Relaxed structures: TaNb3V4Al4

Biaxial strain was applied to TaNb3V4Al4 in the (001) plane. Positive strain is tensile. Indices refer to the conventional cell of the ordered crystal (Pmm2). The atoms and the rest of the lattice relaxed, so that the only stress is the imposed one.

TaNb3V4Al4 (Pmm2), relaxed in vdW-DF3-opt1 (Quantum ESPRESSO):
{"group": "Pmm2", "cell": {"a": 4.831, "b": 5.174, "c": 7.362}, "sites": [["Al", "2g", 0, 0.2501, 0.0001], ["Al", "2h", 0.5, 0.2502, 0.4998], ["Nb", "1a", 0, 0, 0.6294], ["Nb", "1c", 0.5, 0, 0.8691], ["Nb", "1d", 0.5, 0.5, 0.1311], ["Ta", "1b", 0, 0.5, 0.37], ["V", "2e", 0.2485, 0, 0.2508], ["V", "2f", 0.2491, 0.5, 0.7494]]}

TaNb3V4Al4 (Pmm2), relaxed in HSE06 (our DFT code):
{"group": "Pmm2", "cell": {"a": 4.933, "b": 5.088, "c": 7.345}, "sites": [["Al", "2g", 0, 0.2501, 0.0001], ["Al", "2h", 0.5, 0.2501, 0.5], ["Nb", "1a", 0, 0, 0.6263], ["Nb", "1c", 0.5, 0, 0.8722], ["Nb", "1d", 0.5, 0.5, 0.1274], ["Ta", "1b", 0, 0.5, 0.3729], ["V", "2e", 0.2485, 0, 0.2508], ["V", "2f", 0.2498, 0.5, 0.7497]]}

TaNb3V4Al4 (Pmm2), -0.5% biaxial strain in the (001) plane, relaxed in r2SCAN (our DFT code):
{"group": "Pmm2", "cell": {"a": 4.909, "b": 5.105, "c": 7.387}, "sites": [["Al", "2g", 0, 0.2502, 0.0003], ["Al", "2h", 0.5, 0.2503, 0.4997], ["Nb", "1a", 0, 0, 0.6263], ["Nb", "1c", 0.5, 0, 0.8721], ["Nb", "1d", 0.5, 0.5, 0.1283], ["Ta", "1b", 0, 0.5, 0.3727], ["V", "2e", 0.2487, 0, 0.2508], ["V", "2f", 0.2494, 0.5, 0.7495]]}

TaNb3V4Al4 (Pmm2), -0.5% biaxial strain in the (001) plane, relaxed in PBEsol (our DFT code):
{"group": "Pmm2", "cell": {"a": 4.816, "b": 5.12, "c": 7.361}, "sites": [["Al", "2g", 0, 0.2501, 0.0002], ["Al", "2h", 0.5, 0.2502, 0.4998], ["Nb", "1a", 0, 0, 0.6288], ["Nb", "1c", 0.5, 0, 0.8697], ["Nb", "1d", 0.5, 0.5, 0.1305], ["Ta", "1b", 0, 0.5, 0.3704], ["V", "2e", 0.2487, 0, 0.2508], ["V", "2f", 0.2493, 0.5, 0.7495]]}

TaNb3V4Al4 (Pmm2), -0.5% biaxial strain in the (001) plane, relaxed in r2SCAN+SOC (our DFT code):
{"group": "Pmm2", "cell": {"a": 4.905, "b": 5.104, "c": 7.388}, "sites": [["Al", "2g", 0, 0.2501, 0.0003], ["Al", "2h", 0.5, 0.2503, 0.4998], ["Nb", "1a", 0, 0, 0.6262], ["Nb", "1c", 0.5, 0, 0.8721], ["Nb", "1d", 0.5, 0.5, 0.1282], ["Ta", "1b", 0, 0.5, 0.3727], ["V", "2e", 0.2486, 0, 0.2509], ["V", "2f", 0.2495, 0.5, 0.7495]]}

TaNb3V4Al4 (Pmm2), -0.5% biaxial strain in the (001) plane, relaxed in HSE06 (our DFT code):
{"group": "Pmm2", "cell": {"a": 4.908, "b": 5.064, "c": 7.373}, "sites": [["Al", "2g", 0, 0.2501, 0.0001], ["Al", "2h", 0.5, 0.25, 0.5], ["Nb", "1a", 0, 0, 0.6268], ["Nb", "1c", 0.5, 0, 0.8718], ["Nb", "1d", 0.5, 0.5, 0.1279], ["Ta", "1b", 0, 0.5, 0.3725], ["V", "2e", 0.2486, 0, 0.2508], ["V", "2f", 0.2498, 0.5, 0.7497]]}

TaNb3V4Al4 (Pmm2), +0.5% biaxial strain in the (001) plane, relaxed in r2SCAN (our DFT code):
{"group": "Pmm2", "cell": {"a": 4.958, "b": 5.156, "c": 7.327}, "sites": [["Al", "2g", 0, 0.2502, 0.0003], ["Al", "2h", 0.5, 0.2503, 0.4997], ["Nb", "1a", 0, 0, 0.6252], ["Nb", "1c", 0.5, 0, 0.8732], ["Nb", "1d", 0.5, 0.5, 0.1272], ["Ta", "1b", 0, 0.5, 0.3738], ["V", "2e", 0.2486, 0, 0.2509], ["V", "2f", 0.2494, 0.5, 0.7495]]}

TaNb3V4Al4 (Pmm2), +0.5% biaxial strain in the (001) plane, relaxed in PBEsol (our DFT code):
{"group": "Pmm2", "cell": {"a": 4.864, "b": 5.171, "c": 7.297}, "sites": [["Al", "2g", 0, 0.2501, 0.0002], ["Al", "2h", 0.5, 0.2502, 0.4998], ["Nb", "1a", 0, 0, 0.6273], ["Nb", "1c", 0.5, 0, 0.8713], ["Nb", "1d", 0.5, 0.5, 0.129], ["Ta", "1b", 0, 0.5, 0.3719], ["V", "2e", 0.2487, 0, 0.2508], ["V", "2f", 0.2492, 0.5, 0.7495]]}

TaNb3V4Al4 (Pmm2), +0.5% biaxial strain in the (001) plane, relaxed in r2SCAN+SOC (our DFT code):
{"group": "Pmm2", "cell": {"a": 4.954, "b": 5.156, "c": 7.329}, "sites": [["Al", "2g", 0, 0.2502, 0.0003], ["Al", "2h", 0.5, 0.2503, 0.4998], ["Nb", "1a", 0, 0, 0.6251], ["Nb", "1c", 0.5, 0, 0.8732], ["Nb", "1d", 0.5, 0.5, 0.1271], ["Ta", "1b", 0, 0.5, 0.3738], ["V", "2e", 0.2486, 0, 0.2509], ["V", "2f", 0.2494, 0.5, 0.7495]]}

TaNb3V4Al4 (Pmm2), +0.5% biaxial strain in the (001) plane, relaxed in HSE06 (our DFT code):
{"group": "Pmm2", "cell": {"a": 4.957, "b": 5.114, "c": 7.315}, "sites": [["Al", "2g", 0, 0.2501, 0.0001], ["Al", "2h", 0.5, 0.2501, 0.5], ["Nb", "1a", 0, 0, 0.6258], ["Nb", "1c", 0.5, 0, 0.8727], ["Nb", "1d", 0.5, 0.5, 0.1269], ["Ta", "1b", 0, 0.5, 0.3734], ["V", "2e", 0.2485, 0, 0.2509], ["V", "2f", 0.2498, 0.5, 0.7497]]}

TaNb3V4Al4 (Pmm2), +1% biaxial strain in the (001) plane, relaxed in r2SCAN (our DFT code):
{"group": "Pmm2", "cell": {"a": 4.983, "b": 5.182, "c": 7.297}, "sites": [["Al", "2g", 0, 0.2502, 0.0003], ["Al", "2h", 0.5, 0.2504, 0.4997], ["Nb", "1a", 0, 0, 0.6247], ["Nb", "1c", 0.5, 0, 0.8737], ["Nb", "1d", 0.5, 0.5, 0.1266], ["Ta", "1b", 0, 0.5, 0.3743], ["V", "2e", 0.2486, 0, 0.2509], ["V", "2f", 0.2493, 0.5, 0.7495]]}

TaNb3V4Al4 (Pmm2), +1% biaxial strain in the (001) plane, relaxed in PBEsol (our DFT code):
{"group": "Pmm2", "cell": {"a": 4.888, "b": 5.197, "c": 7.265}, "sites": [["Al", "2g", 0, 0.2501, 0.0002], ["Al", "2h", 0.5, 0.2502, 0.4998], ["Nb", "1a", 0, 0, 0.6265], ["Nb", "1c", 0.5, 0, 0.8721], ["Nb", "1d", 0.5, 0.5, 0.1282], ["Ta", "1b", 0, 0.5, 0.3728], ["V", "2e", 0.2487, 0, 0.2508], ["V", "2f", 0.2491, 0.5, 0.7494]]}

TaNb3V4Al4 (Pmm2), +1% biaxial strain in the (001) plane, relaxed in vdW-DF3-opt1 (Quantum ESPRESSO):
{"group": "Pmm2", "cell": {"a": 4.875, "b": 5.229, "c": 7.298}, "sites": [["Al", "2g", 0, 0.2501, 0.0001], ["Al", "2h", 0.5, 0.2502, 0.4998], ["Nb", "1a", 0, 0, 0.6276], ["Nb", "1c", 0.5, 0, 0.8709], ["Nb", "1d", 0.5, 0.5, 0.1295], ["Ta", "1b", 0, 0.5, 0.3716], ["V", "2e", 0.2485, 0, 0.2508], ["V", "2f", 0.249, 0.5, 0.7494]]}

TaNb3V4Al4 (Pmm2), +1% biaxial strain in the (001) plane, relaxed in r2SCAN+SOC (our DFT code):
{"group": "Pmm2", "cell": {"a": 4.979, "b": 5.181, "c": 7.3}, "sites": [["Al", "2g", 0, 0.2502, 0.0003], ["Al", "2h", 0.5, 0.2503, 0.4998], ["Nb", "1a", 0, 0, 0.6246], ["Nb", "1c", 0.5, 0, 0.8736], ["Nb", "1d", 0.5, 0.5, 0.1266], ["Ta", "1b", 0, 0.5, 0.3742], ["V", "2e", 0.2486, 0, 0.2509], ["V", "2f", 0.2494, 0.5, 0.7495]]}

TaNb3V4Al4 (Pmm2), +1% biaxial strain in the (001) plane, relaxed in HSE06 (our DFT code):
{"group": "Pmm2", "cell": {"a": 4.982, "b": 5.14, "c": 7.285}, "sites": [["Al", "2g", 0, 0.2501, 0.0001], ["Al", "2h", 0.5, 0.2501, 0.5], ["Nb", "1a", 0, 0, 0.6252], ["Nb", "1c", 0.5, 0, 0.8731], ["Nb", "1d", 0.5, 0.5, 0.1264], ["Ta", "1b", 0, 0.5, 0.3738], ["V", "2e", 0.2484, 0, 0.2509], ["V", "2f", 0.2499, 0.5, 0.7497]]}

TaNb3V4Al4 (Pmm2), +1% biaxial strain in the (001) plane, other dimensions held, relaxed in r2SCAN (our DFT code):
{"group": "Pmm2", "cell": {"a": 4.983, "b": 5.182, "c": 7.356}, "sites": [["Al", "2g", 0, 0.2502, 0.0003], ["Al", "2h", 0.5, 0.2504, 0.4997], ["Nb", "1a", 0, 0, 0.6251], ["Nb", "1c", 0.5, 0, 0.8732], ["Nb", "1d", 0.5, 0.5, 0.1272], ["Ta", "1b", 0, 0.5, 0.3738], ["V", "2e", 0.2485, 0, 0.2509], ["V", "2f", 0.2493, 0.5, 0.7494]]}

TaNb3V4Al4 (Pmm2), +1% biaxial strain in the (001) plane, other dimensions held, relaxed in PBEsol (our DFT code):
{"group": "Pmm2", "cell": {"a": 4.888, "b": 5.197, "c": 7.329}, "sites": [["Al", "2g", 0, 0.2501, 0.0002], ["Al", "2h", 0.5, 0.2502, 0.4998], ["Nb", "1a", 0, 0, 0.6271], ["Nb", "1c", 0.5, 0, 0.8713], ["Nb", "1d", 0.5, 0.5, 0.129], ["Ta", "1b", 0, 0.5, 0.372], ["V", "2e", 0.2485, 0, 0.2508], ["V", "2f", 0.2491, 0.5, 0.7494]]}

TaNb3V4Al4 (Pmm2), +1% biaxial strain in the (001) plane, other dimensions held, relaxed in r2SCAN+SOC (our DFT code):
{"group": "Pmm2", "cell": {"a": 4.979, "b": 5.181, "c": 7.359}, "sites": [["Al", "2g", 0, 0.2502, 0.0003], ["Al", "2h", 0.5, 0.2503, 0.4998], ["Nb", "1a", 0, 0, 0.625], ["Nb", "1c", 0.5, 0, 0.8731], ["Nb", "1d", 0.5, 0.5, 0.1272], ["Ta", "1b", 0, 0.5, 0.3738], ["V", "2e", 0.2485, 0, 0.2509], ["V", "2f", 0.2494, 0.5, 0.7494]]}

TaNb3V4Al4 (Pmm2), +1% biaxial strain in the (001) plane, other dimensions held, relaxed in HSE06 (our DFT code):
{"group": "Pmm2", "cell": {"a": 4.982, "b": 5.14, "c": 7.345}, "sites": [["Al", "2g", 0, 0.2501, 0.0001], ["Al", "2h", 0.5, 0.2501, 0.5], ["Nb", "1a", 0, 0, 0.6257], ["Nb", "1c", 0.5, 0, 0.8726], ["Nb", "1d", 0.5, 0.5, 0.127], ["Ta", "1b", 0, 0.5, 0.3734], ["V", "2e", 0.2483, 0, 0.2509], ["V", "2f", 0.2498, 0.5, 0.7497]]}
